Monoclinic Li3AlGa2O6 from first principles

This crystal was derived from CuAlO2 (R3m; itself made from ZnO by substitution) by replacing Cu by Li, then replacing 66.7% of the Al by Ga in an ordered pattern.

How was it computed?
Structure relaxed by r2SCAN in our DFT code. Also run on that structure: G0W0@HSE06 (VASP). Relaxed separately: PBEsol (our DFT code).

Computing times, on virtual CPUs of a shared Intel Xeon server
Method | k-points | One run
r2SCAN (our DFT code) | 6×6×5 | 2.7 min on 2 CPUs
PBEsol (our DFT code) | 6×6×5 | 2.9 min on 1 CPU
G0W0@HSE06 (VASP) | 3×3×2 | not given
evGW@r2SCAN (VASP) | 3×3×2 | not given
One run is the wall time to compute the 12-atom cell from scratch, at fixed geometry with those k-points, plus any analysis of its bands, orbitals and charges, which differs between methods.

The G0W0@HSE06 gap is rough, as its basis and k-mesh aren't fully converged.

Where are the atoms?
data_Li3AlGa2O6
_symmetry_space_group_name_H-M 'Cm'
_symmetry_Int_Tables_number 8
_cell_length_a 5.318
_cell_length_b 9.211
_cell_length_c 5.436
_cell_angle_alpha 90
_cell_angle_beta 109.06
_cell_angle_gamma 90
loop_
_atom_site_label
_atom_site_fract_x
_atom_site_fract_y
_atom_site_fract_z
O1 0.7206 0 0.1606
O2 0.2106 0.1668 0.132
O3 0.2088 0.3386 0.6131
O4 0.1953 0 0.6131
Ga1 0.3237 0.1669 0.472
Al1 0.8295 0 0.4872
Li1 0.3357 0.3369 0.0182
Li2 0.3471 0 0.0185

What does the calculation predict?
Property | r2SCAN | G0W0@HSE06 | PBEsol
Band gap (eV) | 1.77 | 4.05 | 1.17
Formation energy (eV/atom) | −2.235 | n/a | −2.087
Volume per atom (Å³) | 10.49 | n/a | 10.56
Mean static permittivity | 8.8 | n/a | n/a
Bulk modulus (GPa) | n/a | n/a | 88
Harmonic-mean electron mass (m_e) | 0.368 | n/a | 0.338

In r2SCAN the gap is direct in this ordered cell; the valence edge is mainly O p; the conduction edge is mainly O s, Ga s and Li s. evGW@r2SCAN tends to overestimate gaps. The self-consistent evGW@r2SCAN in the program VASP gives a band gap of 4.33 eV.

What is known of its stability?
At 0 K, r2SCAN finds no imaginary vibration at the zone centre.